Crystal record: Ga2Al3N4As (Imm2)

This crystal was built from Ga2Al3P4As (Imm2; itself made from AlP by substitution) by replacing P by N.

Method
Structure relaxed by r2SCAN in the program VASP. Relaxed separately: PBEsol (VASP), the machine-learned potential MACE-MPA-0 and MS2 (VASP).

Computing times, on virtual CPUs of a shared Intel Xeon server
Method | k-points | One run
r2SCAN (VASP) | 9×9×9 | 2.3 min on 6 CPUs
PBEsol (VASP) | 9×9×9 | 2.7 min on 2 CPUs
MS2 (VASP) | 9×9×9 | 3.1 min on 6 CPUs
HSE03 (VASP) | 5×5×5 | 18 min on 16 CPUs
MACE-MPA-0 | n/a | under 1 s on 1 CPU
One run is the wall time to compute the 10-atom cell from scratch, at fixed geometry with those k-points, plus any analysis of its bands, orbitals and charges, which differs between methods.

The density of states is a broadened average over interpolated bands, and can be 20% or more from the value at the Fermi level itself.

Structure
data_Ga2Al3N4As
_symmetry_space_group_name_H-M 'Imm2'
_symmetry_Int_Tables_number 44
_cell_length_a 3.289
_cell_length_b 3.292
_cell_length_c 23.529
_cell_angle_alpha 90
_cell_angle_beta 90
_cell_angle_gamma 90
loop_
_atom_site_label
_atom_site_fract_x
_atom_site_fract_y
_atom_site_fract_z
Al1 0 0 0.5801
Al2 0 0 0.2229
Al3 0 0 0.8087
N1 0 0.5 0.0377
N2 0 0.5 0.2658
N3 0.5 0 0.3509
N4 0 0.5 0.4441
Ga1 0 0 0.9905
Ga2 0 0 0.3978
As1 0.5 0 0.1515

Properties
Property | Method and value
Formation energy (eV/atom) | r2SCAN gives −0.843, PBEsol gives −0.744, MACE-MPA-0 gives −0.783, MS2 gives −0.752
Volume per atom (Å³) | r2SCAN gives 12.74, PBEsol gives 12.74, MACE-MPA-0 gives 13.09, MS2 gives 12.64
Bulk modulus (GPa) | MACE-MPA-0 gives 139
Density of states at E_F (states/eV per atom) | r2SCAN gives 0.10, PBEsol gives 0.13, MS2 gives 0.11

It has no band gap in r2SCAN.

Stability
At 0 K, MACE-MPA-0 finds no imaginary vibration in a supercell of 40 atoms.